Relaxed structures: ScPd5In2

One point defect at a time was put into ScPd5In2: In vacancy; N interstitial. The perfect cell has 32 atoms. Its lattice was held, and the atoms relaxed.

A neutral In vacancy in ScPd5In2 (I4/mmm), 32-atom cell, relaxed in r2SCAN:
31
Lattice="2.0922 2.0922 -7.572 0 -8.3687 0 -8.3687 0 0" pbc="T T T"
Sc -2.103 -6.263 -7.569
Sc -6.263 -2.103 -7.569
Pd 0.025 0.025 -7.554
Sc -6.266 -6.266 -7.548
Pd -2.094 -4.191 -5.735
Pd -4.191 -2.094 -5.735
Pd 0.01 -2.102 -5.743
Pd -2.102 0.01 -5.743
Pd -4.179 -6.271 -5.597
Pd -0.006 -6.266 -5.592
Pd -6.271 -4.179 -5.597
Pd -6.266 -0.006 -5.592
In -0.155 -0.155 -3.861
In -4.025 -4.025 -3.838
In -0.155 -4.028 -3.845
In -4.028 -0.155 -3.845
In -6.277 -6.277 -3.735
In -2.094 -6.277 -3.691
In -6.277 -2.094 -3.691
Pd -4.194 -6.286 -1.939
Pd 0.008 -6.284 -1.945
Pd -6.286 -4.194 -1.939
Pd -2.084 -4.16 -1.872
Pd -4.16 -2.084 -1.872
Pd -0.029 -2.087 -1.889
Pd -6.284 0.008 -1.945
Pd -2.087 -0.029 -1.889
Pd -6.296 -6.296 -0.011
Pd -2.07 -6.303 -0.012
Sc -4.198 -4.198 -0.027
Pd -6.303 -2.07 -0.012

A neutral In vacancy in ScPd5In2 (I4/mmm), 32-atom cell, relaxed in PBEsol:
31
Lattice="2.0727 2.0727 -7.548 0 -8.291 0 -8.291 0 0" pbc="T T T"
Sc -6.21 -6.21 -7.523
Pd 0.024 0.024 -7.528
Pd -2.075 -4.152 -5.722
Pd -4.152 -2.075 -5.722
Pd 0.009 -2.082 -5.727
Pd -2.082 0.009 -5.727
Pd -4.139 -6.213 -5.589
Pd -0.008 -6.209 -5.584
Pd -6.213 -4.139 -5.589
Pd -6.209 -0.008 -5.584
In -3.985 -3.985 -3.821
In -0.156 -3.989 -3.828
In -3.989 -0.156 -3.828
In -0.156 -0.156 -3.843
In -6.218 -6.218 -3.729
In -2.075 -6.219 -3.686
In -6.219 -2.075 -3.686
Pd -4.153 -6.227 -1.928
Pd 0.006 -6.226 -1.934
Pd -6.227 -4.153 -1.928
Pd -2.065 -4.121 -1.859
Pd -4.121 -2.065 -1.859
Pd -0.028 -2.067 -1.875
Pd -6.226 0.006 -1.934
Pd -2.067 -0.028 -1.875
Sc -4.155 -8.28 0.001
Pd -6.237 -6.237 -0.013
Pd -2.052 -6.243 -0.012
Sc -8.28 -4.155 0.001
Sc -4.157 -4.157 -0.024
Pd -6.243 -2.052 -0.012

A neutral N interstitial in ScPd5In2 (I4/mmm), 32-atom cell, relaxed in r2SCAN:
{"group": "P-1", "cell": {"a": 8.13, "b": 8.369, "c": 8.369, "alpha": 90.0, "beta": 104.91, "gamma": 104.91}, "sites": [["In", "2i", 0.0044, 0.8756, 0.6215], ["In", "2i", 0.0078, 0.3774, 0.6263], ["In", "2i", 0.008, 0.8752, 0.1317], ["In", "2i", 0.0096, 0.379, 0.128], ["N", "1d", 0.5, 0, 0], ["Pd", "2i", 0.2241, 0.9308, 0.9292], ["Pd", "2i", 0.2427, 0.188, 0.1874], ["Pd", "2i", 0.2458, 0.6839, 0.1886], ["Pd", "2i", 0.2462, 0.6843, 0.6846], ["Pd", "2i", 0.2468, 0.4366, 0.9357], ["Pd", "2i", 0.2495, 0.1898, 0.6856], ["Pd", "2i", 0.2498, 0.4375, 0.4385], ["Pd", "2i", 0.2548, 0.9386, 0.4402], ["Pd", "2i", 0.4975, 0.9997, 0.2543], ["Pd", "2i", 0.4984, 0.499, 0.2493], ["Sc", "2i", 0.4998, 0.7469, 0.9987], ["Sc", "2i", 0.5, 0.2541, 0.4986]]}

A neutral N interstitial in ScPd5In2 (I4/mmm), 32-atom cell, relaxed in PBEsol:
{"group": "P-1", "cell": {"a": 8.097, "b": 8.291, "c": 8.291, "alpha": 90.0, "beta": 104.83, "gamma": 104.83}, "sites": [["In", "2i", 0.0042, 0.8756, 0.6217], ["In", "2i", 0.0069, 0.3772, 0.6261], ["In", "2i", 0.0078, 0.8756, 0.1314], ["In", "2i", 0.0089, 0.3785, 0.1279], ["N", "1d", 0.5, 0, 0], ["Pd", "2i", 0.2274, 0.9317, 0.9302], ["Pd", "2i", 0.2445, 0.1884, 0.1879], ["Pd", "2i", 0.2465, 0.6841, 0.1887], ["Pd", "2i", 0.2471, 0.4365, 0.9358], ["Pd", "2i", 0.2473, 0.6846, 0.6849], ["Pd", "2i", 0.25, 0.1897, 0.6858], ["Pd", "2i", 0.2505, 0.4375, 0.4386], ["Pd", "2i", 0.256, 0.939, 0.4404], ["Pd", "2i", 0.4978, 0.9996, 0.253], ["Pd", "2i", 0.4986, 0.4993, 0.2494], ["Sc", "2i", 0.4998, 0.7447, 0.999], ["Sc", "2i", 0.5, 0.7459, 0.501]]}
